Monoclinic Ru4GeSi3 from first principles

Ru4GeSi3 was modelled from Co4GeSi3 (P21; itself made from CoSi by substitution) by replacing Co by Ru.

How was it computed?
The geometry is from PBE (420 eV cutoff) under symmetry constraints. Single-point runs followed with the hybrid HSE06. Values from the machine-learned potential SevenNet-l3i5 follow a separate relaxation.

Computing times, on virtual CPUs of a shared Intel Xeon (Granite Rapids) server
Method | k-points | One run
PBE | 5×7×5 | 4.1 min on 2 CPUs
r2SCAN | 5×7×5 | 2.3 min on 2 CPUs
HSE06 | 3×4×3 | 8 min on 2 CPUs
SevenNet-l3i5 | n/a | 1.4 s on 1 CPU
One run is the wall time to compute the 16-atom cell from scratch, at fixed geometry with those k-points, plus any analysis of its bands, orbitals and charges, which differs between methods.

The HSE06 k-mesh misses a band edge, which was reached by a step of 0.17 eV along the PBE bands.

Where are the atoms?
data_Ru4GeSi3
_symmetry_space_group_name_H-M 'P21'
_symmetry_Int_Tables_number 4
_cell_length_a 6.725
_cell_length_b 4.776
_cell_length_c 6.786
_cell_angle_alpha 90
_cell_angle_beta 90.02
_cell_angle_gamma 90
loop_
_atom_site_label
_atom_site_fract_x
_atom_site_fract_y
_atom_site_fract_z
Si1 0.2127 0.1676 0.1241
Si2 0.2899 0.659 0.3712
Si3 0.6227 0.3371 0.2116
Ru1 0.3779 0.1181 0.4956
Ru2 0.0008 0.8679 0.6278
Ru3 0.1269 0.6372 0.0059
Ru4 0.5029 0.8741 0.1236
Ge1 0.1252 0.3389 0.7134

What does the calculation predict?
Property | Method and value
Band gap (eV) | PBE gives 0.15, HSE06 gives 0.59
Formation energy (eV/atom) | PBE gives −0.530, SevenNet-l3i5 gives −0.552
Volume per atom (Å³) | PBE gives 13.62, SevenNet-l3i5 gives 13.73
Bulk modulus (GPa) | SevenNet-l3i5 gives 145

What is known of its stability?
At 0 K, SevenNet-l3i5 finds no imaginary vibration in a supercell of 32 atoms.